Relaxed structures: ZrTaCu2

Biaxial strain was applied to ZrTaCu2 in the (001) plane. Positive strain is tensile. The atoms and the rest of the lattice relaxed, so that the only stress is the imposed one.

ZrTaCu2 (P4mm), +1% biaxial strain in the (001) plane, relaxed in PBEsol (VASP):
{"group": "P4mm", "cell": {"a": 4.498, "c": 9.329}, "sites": [["Cu", "2c", 0, 0.5, 0.3224], ["Cu", "2c", 0, 0.5, 0.6862], ["Cu", "2c", 0, 0.5, 0.9914], ["Ta", "1a", 0, 0, 0.8343], ["Ta", "1b", 0.5, 0.5, 0.1583], ["Ta", "1b", 0.5, 0.5, 0.8409], ["Zr", "1a", 0, 0, 0.1598], ["Zr", "1a", 0, 0, 0.5066], ["Zr", "1b", 0.5, 0.5, 0.5002]]}

ZrTaCu2 (P4mm), +2% biaxial strain in the (001) plane, relaxed in PBEsol (VASP):
{"group": "P4mm", "cell": {"a": 4.543, "c": 9.169}, "sites": [["Cu", "2c", 0, 0.5, 0.3219], ["Cu", "2c", 0, 0.5, 0.6864], ["Cu", "2c", 0, 0.5, 0.9917], ["Ta", "1a", 0, 0, 0.834], ["Ta", "1b", 0.5, 0.5, 0.1586], ["Ta", "1b", 0.5, 0.5, 0.841], ["Zr", "1a", 0, 0, 0.1599], ["Zr", "1a", 0, 0, 0.5067], ["Zr", "1b", 0.5, 0.5, 0.4998]]}

ZrTaCu2 (P4mm), +3% biaxial strain in the (001) plane, relaxed in PBEsol (VASP):
{"group": "P4mm", "cell": {"a": 4.587, "c": 9.025}, "sites": [["Cu", "2c", 0, 0.5, 0.3212], ["Cu", "2c", 0, 0.5, 0.6866], ["Cu", "2c", 0, 0.5, 0.9922], ["Ta", "1a", 0, 0, 0.8337], ["Ta", "1b", 0.5, 0.5, 0.1589], ["Ta", "1b", 0.5, 0.5, 0.8414], ["Zr", "1a", 0, 0, 0.16], ["Zr", "1a", 0, 0, 0.5067], ["Zr", "1b", 0.5, 0.5, 0.4993]]}

ZrTaCu2 (P4mm), +3% biaxial strain in the (001) plane, other dimensions held, relaxed in PBEsol (VASP):
{"group": "P4mm", "cell": {"a": 4.587, "c": 9.483}, "sites": [["Cu", "2c", 0, 0.5, 0.3201], ["Cu", "2c", 0, 0.5, 0.6898], ["Cu", "2c", 0, 0.5, 0.9899], ["Ta", "1a", 0, 0, 0.8346], ["Ta", "1b", 0.5, 0.5, 0.1568], ["Ta", "1b", 0.5, 0.5, 0.8422], ["Zr", "1a", 0, 0, 0.1588], ["Zr", "1a", 0, 0, 0.508], ["Zr", "1b", 0.5, 0.5, 0.5]]}
